Tetragonal AuLi2AsSe4 from first principles

AuLi2AsSe4 was built from AuCu2AsS4 (P-42m; itself made from Cu3AsS4 by substitution) by replacing Cu by Li, then replacing S by Se.

Method
Structure relaxed by PBEsol in the program VASP. Relaxed separately: the machine-learned potential SevenNet-l3i5.

Computing times, on virtual CPUs of a shared server
Method | k-points | One run
PBEsol (VASP) | 7×7×6 | 2 min on 1 CPU
r2SCAN (VASP) | 7×7×6 | 2.6 min on 2 CPUs
SevenNet-l3i5 | n/a | under 1 s on 1 CPU
One run is the wall time to compute the 8-atom cell from scratch, at fixed geometry with those k-points, plus any analysis of its bands, orbitals and charges, which differs between methods.

Structure
The crystal is tetragonal (P-42m). Its primitive cell in POSCAR format:
AuLi2AsSe4
1.0
0 5.7535 0
-5.7535 0 0
0 0 5.7415
Se Li As Au
4 2 1 1
Direct
0.7622 0.7622 0.2438
0.7622 0.2378 0.7562
0.2378 0.7622 0.7562
0.2378 0.2378 0.2438
0.5 0 0.5
0 0.5 0.5
0 0 0
0.5 0.5 0

Li has 4 Se at 2.51 Å; As has 4 Se at 2.39 Å; Au has 4 Se at 2.55 Å.

Properties
Property | PBEsol | SevenNet-l3i5
Formation energy (eV/atom) | −0.393 | −0.455
Volume per atom (Å³) | 23.76 | 25.20
Highest TO phonon at Γ (cm⁻¹) | 359 | 316

It has no band gap in PBEsol.

Stability
At 0 K, PBEsol finds no imaginary vibration at the zone centre, though SevenNet-l3i5 finds a vibration that is very soft or unstable.